Relaxed structures: TaMoSe4

Sheets with different numbers of (010) layers were taken from layered TaMoSe4, stacked as in the bulk. Indices refer to the conventional cell of the ordered crystal (Pmmn). On the hexagonal axes of the simpler crystal in which Mo and Ta aren't told apart, (010) is of the type {0001}. Each sheet stands free in vacuum, and its atoms and in-plane lattice relaxed.

A sheet of TaMoSe4 (Pmmn), 3 layers, relaxed in PBE+D3(BJ) (VASP):
18
Lattice="5.8234 0 0 0 3.355 0 0 0 28.9129" pbc="T T F"
Se 0.519 0 6.463
Se 3.383 1.677 6.483
Mo 2.438 0 8.162
Ta 5.352 1.677 8.156
Se 0.515 0 9.837
Se 3.386 1.677 9.823
Se 2.442 0 12.795
Se 5.311 1.677 12.769
Ta 0.467 0 14.456
Mo 3.398 1.677 14.456
Se 2.442 0 16.118
Se 5.311 1.677 16.144
Se 0.515 0 19.076
Se 3.386 1.677 19.089
Mo 2.438 0 20.751
Ta 5.352 1.677 20.756
Se 0.519 0 22.45
Se 3.383 1.677 22.429
